Crystal record: MnTiCu (P4/nmm)

MnTiCu was modelled from HfTiCu (P4/nmm) by replacing Hf by Mn.

Method
The geometry is from r2SCAN (VASP, 500 eV cutoff) under symmetry constraints. Single-point runs followed with RPA@r2SCAN (VASP). Values from PBEsol (VASP) follow a separate relaxation.

Computing times, on virtual CPUs of a shared Intel Xeon server
Method | k-points | One run
r2SCAN (VASP) | 13×13×4 | not given
r2SCAN (GPAW) | 13×13×4 | 2.5 min on 8 CPUs
PBEsol (VASP) | 13×13×4 | not given
MGGAC (VASP) | 13×13×4 | not given
RPA@r2SCAN (VASP) | n/a | not given
One run is the wall time to compute the 6-atom cell from scratch, at fixed geometry with those k-points, plus any analysis of its bands, orbitals and charges, which differs between methods. The RPA's time for a cell covers about twenty starts of its program, on the primitive cell and several k-meshes, which count as one run.

The properties listed below are for a state with no moment on Mn. Bulk MnTiCu was computed without spin, since parallel spins gain little or nothing in it. At its relaxed geometry under PBEsol, an antiparallel start keeps its moments and ends about 10 meV per magnetic atom lower, which may be the k-mesh's error, so whether it is magnetic is left open. The formation energy's elemental references include antiferromagnetic fcc Mn. The RPA's numerical error is about 5 meV per atom in a crystal with a clear gap and 15 in one without, or at times three times that, so it doesn't resolve smaller differences. Its formation energies count from magnetic elements whose own energies can be 0.1 to 0.2 eV per atom off. The density of states is a broadened average over interpolated bands, and can be 20% or more from the value at the Fermi level itself.

Structure
The crystal is tetragonal (P4/nmm). Its primitive cell in JSON:
{"lattice_angstrom": [[0.0, -2.032, 2.032], [0.0, 2.032, 2.032], [-9.4686, 0.0, 0.0]], "species": ["Ti", "Ti", "Cu", "Cu", "Mn", "Mn"], "fractional": [[0.5, 0.0, 0.3986], [0.0, 0.5, 0.6014], [0.5, 0.0, 0.7823], [0.0, 0.5, 0.2177], [0.5, 0.0, 0.0556], [0.0, 0.5, 0.9444]]}

Properties
Property | r2SCAN | PBEsol | RPA@r2SCAN
Formation energy (eV/atom) | 0.202 | 0.036 | 0.034
Volume per atom (Å³) | 13.03 | 12.76 | n/a
Density of states at E_F (states/eV per atom) | 0.72 | 0.83 | n/a

It has no band gap in r2SCAN, and the states at the Fermi level are mainly Mn d.

Stability
At 0 K, the machine-learned potential PET-OMat-S finds no imaginary vibration in a supercell of 24 atoms. In r2SCAN it is unstable against its elements.